Pt4Se7Te (Cm)

The starting structure is that of PtSe2 (P-3m1), with 1/8 of the Se replaced by Te in one ordered arrangement.

VASP relaxed the cell in PBE+D3(BJ), with PBE PAW potentials (Se, Te, Pt), a 450 eV cutoff, Gaussian smearing of 0.1 eV. A copy was also relaxed with r2SCAN+rVV10 (VASP).

Computing times, on virtual CPUs of a shared server
Method | k-points | Work | Runs | Total CPU time
PBE+D3(BJ) (VASP) | 5×8×1 or 8×5×8 | 3 cells of 12 to 24 atoms, relaxed | 19 | 2.2 h
This crystal was computed as one of a series. A total includes any relaxation, mostly from another method's geometry, and further runs for band edges, spin states, other properties or references, whose cells and meshes can differ.

The density of states is a broadened average over interpolated bands, and can be 20% or more from the value at the Fermi level itself.

Monoclinic, Cm (No. 8), with a = 20.489 Å, b = 3.811 Å, c = 6.593 Å, β = 108.6°
Se 2a (0.6873, 0, 0.356), 2a (0.5628, 0, 0.898), 2a (0.0638, 0, 0.395), 2a (0.4330, 0, 0.102), 2a (0.3215, 0, 0.655), 2a (0.9334, 0, 0.599), 2a (0.8165, 0, 0.149)
Te 2a (0.1794, 0, 0.846)
Pt 2a (0.9978, 0, 0.998), 2a (0.4990, 0, 0.499), 2a (0.7532, 0, 0.749), 2a (0.2523, 0, 0.257)

Method | Formation energy (eV/atom) | Volume per atom (Å³) | Density of states within 0.4 eV of E_F (states/eV per atom)
PBE+D3(BJ) | −0.375 | 20.33 | 0.28
r2SCAN+rVV10 | −0.436 | 21.64 | 0.20

It has no band gap in PBE+D3(BJ), and the states at the Fermi level are mainly Se p and Pt d.